Relaxed structures: TiMoS3Se

In TiMoS3Se, one S atom in 12 (site 3 of 3) was replaced by Cl, As or Sb. All runs used one cell of 24 atoms, in which the atoms and the lattice relaxed.

Cl substituting for S (site 3 of 3) in TiMoS3Se (P3m1), 1 in 12, relaxed in PBE+D3(BJ) (VASP):
{"group": "P3m1", "cell": {"a": 6.504, "c": 12.073}, "sites": [["Cl", "1a", 0, 0, 0.8777], ["Mo", "1a", 0, 0, 0.2584], ["Mo", "3d", 0.0002, 0.5001, 0.2589], ["S", "1a", 0, 0, 0.6255], ["S", "1b", "1/3", "2/3", 0.3839], ["S", "3d", 0.3327, 0.1663, 0.3838], ["S", "3d", 0.5006, 0.0011, 0.6198], ["S", "3d", 0.5006, 0.0012, 0.8721], ["Se", "1b", "1/3", "2/3", 0.1178], ["Se", "3d", 0.3342, 0.1671, 0.1181], ["Ti", "1b", "1/3", "2/3", 0.7475], ["Ti", "3d", 0.3412, 0.1706, 0.7437]]}

As substituting for S (site 3 of 3) in TiMoS3Se (P3m1), 1 in 12, relaxed in PBE+D3(BJ) (VASP):
{"group": "P3m1", "cell": {"a": 6.512, "c": 11.939}, "sites": [["As", "1a", 0, 0, 0.8908], ["Mo", "1a", 0, 0, 0.2576], ["Mo", "3d", 0.0002, 0.5001, 0.2577], ["S", "1a", 0, 0, 0.622], ["S", "1b", "1/3", "2/3", 0.3837], ["S", "3d", 0.0026, 0.5013, 0.6195], ["S", "3d", 0.333, 0.1665, 0.3838], ["S", "3d", 0.5002, 0.0004, 0.8744], ["Se", "1b", "1/3", "2/3", 0.1151], ["Se", "3d", 0.3325, 0.1662, 0.1152], ["Ti", "1b", "1/3", "2/3", 0.7517], ["Ti", "3d", 0.3363, 0.1682, 0.7425]]}

Sb substituting for S (site 3 of 3) in TiMoS3Se (P3m1), 1 in 12, relaxed in PBE+D3(BJ) (VASP):
{"group": "P3m1", "cell": {"a": 6.463, "c": 12.423}, "sites": [["Mo", "1a", 0, 0, 0.2608], ["Mo", "3d", 0.0011, 0.5006, 0.2626], ["S", "1a", 0, 0, 0.6221], ["S", "1b", "1/3", "2/3", 0.3849], ["S", "3d", 0.0021, 0.501, 0.8661], ["S", "3d", 0.0031, 0.5016, 0.6152], ["S", "3d", 0.3319, 0.1659, 0.3843], ["Sb", "1a", 0, 0, 0.9092], ["Se", "1b", "1/3", "2/3", 0.1237], ["Se", "3d", 0.3358, 0.1679, 0.1247], ["Ti", "1b", "1/3", "2/3", 0.7451], ["Ti", "3d", 0.3434, 0.1717, 0.7318]]}
